Relaxed structures: YAl3N4

In YAl3N4, one N atom in 16 (site 2 of 4) was replaced by C or S. All runs used one cell of 32 atoms, in which the atoms and the lattice relaxed.

C substituting for N (site 2 of 4) in YAl3N4 (P3m1), 1 in 16, spin-polarized, relaxed in PBE (VASP):
{"group": "P3m1", "cell": {"a": 6.589, "c": 10.644}, "sites": [["Al", "1a", 0, 0, 0.9972], ["Al", "1c", "2/3", "1/3", 0.229], ["Al", "1c", "2/3", "1/3", 0.7729], ["Al", "3d", 0.1667, 0.3333, 0.7715], ["Al", "3d", 0.1706, 0.3411, 0.2288], ["Al", "3d", 0.5003, 0.0005, 0.0016], ["C", "1a", 0, 0, 0.1892], ["N", "1a", 0, 0, 0.7189], ["N", "1c", "2/3", "1/3", 0.4073], ["N", "1c", "2/3", "1/3", 0.952], ["N", "3d", 0.001, 0.5005, 0.1802], ["N", "3d", 0.1668, 0.3335, 0.9509], ["N", "3d", 0.1677, 0.3355, 0.4083], ["N", "3d", 0.5001, 0.0002, 0.7199], ["Y", "1a", 0, 0, 0.4953], ["Y", "3d", 0.5005, 0.001, 0.4982]]}

S substituting for N (site 2 of 4) in YAl3N4 (P3m1), 1 in 16, relaxed in PBE (VASP):
{"group": "P3m1", "cell": {"a": 6.643, "c": 10.783}, "sites": [["Al", "1a", 0, 0, 0.9515], ["Al", "1c", "2/3", "1/3", 0.2324], ["Al", "1c", "2/3", "1/3", 0.7735], ["Al", "3d", 0.0027, 0.5013, 0.9993], ["Al", "3d", 0.1723, 0.3446, 0.7694], ["Al", "3d", 0.1852, 0.3705, 0.241], ["N", "1a", 0, 0, 0.7397], ["N", "1c", "2/3", "1/3", 0.4059], ["N", "1c", "2/3", "1/3", 0.9537], ["N", "3d", 0.003, 0.5015, 0.1801], ["N", "3d", 0.1665, 0.3329, 0.412], ["N", "3d", 0.1709, 0.3418, 0.9461], ["N", "3d", 0.501, 0.002, 0.7195], ["S", "1a", 0, 0, 0.1703], ["Y", "1a", 0, 0, 0.5076], ["Y", "3d", 0.5019, 0.0038, 0.501]]}
